Computed properties of Sr2Cu2HfSe5 (C2/m)

The starting structure is a calculated one, made by putting other elements into a structure from the Materials Project or the Crystallography Open Database and relaxing it with the learned potential PET-OMat.

We optimised the atoms and lattice with plane-wave PBEsol in our DFT code, keeping the symmetry. For comparison we relaxed it with the hybrid HSE06 (our DFT code), the machine-learned potential PET-MAD-S 1.6 and r2SCAN (our DFT code).

Computing times, on virtual CPUs of a shared AMD EPYC server
Method | k-points | One run
PBEsol (our DFT code) | 7×7×7 | 2.5 min on 1 CPU
r2SCAN (our DFT code) | 7×7×7 | 78 s on 2 CPUs
mTASK (VASP) | 7×7×7 | not given
HSE06 (our DFT code) | 4×4×4 | 96 s on 4 CPUs
Hartree-Fock (VASP) | 4×4×4 | not given
HSE06 (VASP) | 4×4×4 | not given
PET-MAD-S 1.6 | n/a | under 1 s on 1 CPU
One run is the wall time to compute the 10-atom cell from scratch, at fixed geometry with those k-points, plus any analysis of its bands, orbitals and charges, which differs between methods. Semilocal runs correct the energies, forces and stresses of HSE06 (our DFT code) for a coarse k-mesh, and a single run's time leaves them out.

The HSE06 k-mesh is coarse, which can put its gap about 0.1 eV off.

The crystal is monoclinic (C2/m). Its primitive cell in POSCAR format:
Sr2Cu2HfSe5
1.0
0 -3.9824 0
-6.6822 1.9912 -0.0473
-2.5459 1.9912 -8.434
Cu Se Sr Hf
2 5 2 1
Direct
0.5521 0.8235 0.2807
0.4479 0.1765 0.7193
0.5 0.5 0.5
0.8438 0.9907 0.6969
0.1562 0.0093 0.3031
0.6218 0.2947 0.9489
0.3782 0.7053 0.0511
0.8293 0.361 0.2975
0.1707 0.639 0.7025
0 0 0

Sr has 7 Se at 3.00 to 3.32 Å.

Property | PBEsol | HSE06 | PET-MAD-S 1.6 | r2SCAN
Band gap (eV) | 0.00 | 0.89 | n/a | 0.28
Formation energy (eV/atom) | −1.264 | −1.441 | −1.464 | −1.455
Volume per atom (Å³) | 22.40 | 23.72 | 23.48 | 23.41
Bulk modulus (GPa) | 53 | n/a | 51 | 52
Harmonic-mean electron mass (m_e) | n/a | 0.400 | n/a | n/a
Harmonic-mean hole mass (m_e) | n/a | 0.43 | n/a | n/a

It has no band gap in PBEsol. Hartree-Fock typically makes a semiconductor's gap 5.9 eV too wide. Hartree-Fock in the program VASP disagrees on the band gap, giving 6.27 eV.

At 0 K, PBEsol finds no imaginary vibration at the zone centre.